Ca3AuAl3Ge2 (P-62m)

This crystal was built from Ca3ZnAl3Ge2 (P-62m) by replacing Zn by Au.

We optimised the atoms and lattice with plane-wave r2SCAN in our DFT code, keeping the symmetry. For comparison we relaxed it with PBEsol (our DFT code), the machine-learned potential PET-OMat-S and SOGGA (VASP).

Computing times, on virtual CPUs of a shared AMD EPYC server
Method | k-points | One run
r2SCAN (our DFT code) | 6×6×8 | 53 s on 1 CPU
PBEsol (our DFT code) | 6×6×8 | 40 s on 1 CPU
SOGGA (VASP) | 6×6×8 | not given
r2SCAN+SOC (our DFT code) | 6×6×8 | 2.2 min on 1 CPU
HSE06 (our DFT code) | 6×6×8 | 66 s on 8 CPUs
HISS+SOC (our DFT code) | 6×6×8 | 3.8 min on 16 CPUs
PET-OMat-S | n/a | under 1 s on 1 CPU
One run is the wall time to compute the 9-atom cell from scratch, at fixed geometry with those k-points, plus any analysis of its bands, orbitals and charges, which differs between methods.

SOGGA is a GGA for solids, which keeps the gradient expansion to second order. The density of states is a broadened average over interpolated bands, and can be 20% or more from the value at the Fermi level itself.

The crystal is hexagonal (P-62m). Its primitive cell in POSCAR format:
Ca3AuAl3Ge2
1.0
7.0004 0 0
-3.5002 6.0625 0
0 0 4.3772
Al Ca Au Ge
3 3 1 2
Direct
0.7628 0 0.5
0.2372 0.2372 0.5
0 0.7628 0.5
0.4267 0 0
0.5733 0.5733 0
0 0.4267 0
0 0 0
0.3333 0.6667 0.5
0.6667 0.3333 0.5

At 0 K, r2SCAN finds no imaginary vibration in a supercell of 108 atoms.

Property | r2SCAN | PBEsol | PET-OMat-S | SOGGA
Formation energy (eV/atom) | −0.687 | −0.658 | −0.627 | −0.628
Volume per atom (Å³) | 20.64 | 20.23 | 21.08 | 20.10
Bulk modulus (GPa) | n/a | 69 | 62 | n/a
Density of states at E_F (states/eV per atom) | 0.14 | 0.18 | n/a | 0.20
Shear modulus (GPa) | n/a | 57 | 50 | n/a
Debye temperature from elasticity (K) | n/a | 407 | 385 | n/a
Highest phonon at Γ (cm⁻¹) | n/a | 311 | 298 | n/a

It has no band gap in r2SCAN. It has none in HSE06 or HISS+SOC either.